Computed properties of Mo12Rh3Pb (Fm-3)

This crystal was modelled from Nb3Rh (Pm-3n) by replacing Nb by Mo, then replacing 25% of the Rh by Pb in an ordered pattern.

VASP relaxed the cell in r2SCAN, with PBE PAW potentials (Mo_sv, Rh_pv, Pb_d), a 450 eV cutoff, Gaussian smearing of 0.1 eV. A copy was also relaxed with PBEsol (GPAW) and the machine-learned potential MACE-MPA-0.

Computing times, on virtual CPUs of a shared Intel Xeon server
Method | k-points | One run
r2SCAN (VASP) | 6×6×6 | not given
r2SCAN (GPAW) | 6×6×6 | 21 min on 8 CPUs
PBEsol (GPAW) | 6×6×6 | 2.5 min on 8 CPUs
MS-PBEl (VASP) | 6×6×6 | not given
MACE-MPA-0 | n/a | under 1 s on 1 CPU
One run is the wall time to compute the 16-atom cell from scratch, at fixed geometry with those k-points, plus any analysis of its bands, orbitals and charges, which differs between methods.

The density of states is a broadened average over interpolated bands, and can be 20% or more from the value at the Fermi level itself.

data_Mo12Rh3Pb
_symmetry_space_group_name_H-M 'Fm-3'
_symmetry_Int_Tables_number 202
_cell_length_a 10.023
_cell_length_b 10.023
_cell_length_c 10.023
_cell_angle_alpha 90
_cell_angle_beta 90
_cell_angle_gamma 90
loop_
_atom_site_label
_atom_site_fract_x
_atom_site_fract_y
_atom_site_fract_z
Mo1 0 0.1276 0.2559
Pb1 0 0 0
Rh1 0 0 0.5
Rh2 0.25 0.25 0.25

Property | r2SCAN | PBEsol | MACE-MPA-0
Formation energy (eV/atom) | 0.116 | 0.081 | 0.081
Volume per atom (Å³) | 15.73 | 15.41 | 15.99
Bulk modulus (GPa) | n/a | n/a | 233
Density of states within 0.4 eV of E_F (states/eV per atom) | 0.90 | 0.93 | n/a

It has no band gap in r2SCAN, and the states at the Fermi level are mainly Mo d and Rh d.

At 0 K, MACE-MPA-0 finds no imaginary vibration at the zone centre. In r2SCAN it is unstable against its elements.